Crystal record: La2Ni4Si3Ge (Amm2)

La2Ni4Si3Ge was derived from LaNi2Ge2 (I4/mmm) by replacing 75% of the Ge by Si in an ordered pattern.

Method
Structure relaxed by PBEsol in the program VASP. Relaxed separately: the machine-learned potential PET-OMat-S.

Computing times, on virtual CPUs of a shared server
Method | k-points | One run
PBEsol (VASP) | 6×6×5 | 4.5 min on 2 CPUs
LAK (VASP) | 6×6×5 | 14 min on 6 CPUs
PET-OMat-S | n/a | under 1 s on 1 CPU
One run is the wall time to compute the 10-atom cell from scratch, at fixed geometry with those k-points, plus any analysis of its bands, orbitals and charges, which differs between methods.

The density of states is a broadened average over interpolated bands, and can be 20% or more from the value at the Fermi level itself. The properties listed below are for a state with no moment on Ni.

Structure
The crystal is orthorhombic (Amm2). Its primitive cell in extended XYZ format, in Å:
10
Lattice="-2.0441 -2.0441 -4.7929 2.0441 2.0441 -4.7929 4.1148 -4.1148 0" pbc="T T T"
Ni 2.119 -4.118 -7.208
Ni 1.996 0.003 -7.208
Ni 4.118 -2.119 -7.208
Ni -0.003 -1.996 -7.208
Si 0 0 -3.522
Si 2.057 -2.057 -8.257
Si 0 0 -6.051
Ge 2.057 -2.057 -1.274
La 0 0 -0.005
La 2.057 -2.057 -4.782

Stability
At 0 K, PET-OMat-S finds no imaginary vibration in a supercell of 80 atoms.

Properties
Method | Formation energy (eV/atom) | Volume per atom (Å³) | Bulk modulus (GPa) | Density of states within 0.4 eV of E_F (states/eV per atom)
PBEsol | −0.808 | 16.13 | n/a | 0.72
PET-OMat-S | −0.761 | 16.63 | 113 | n/a

It has no band gap in PBEsol.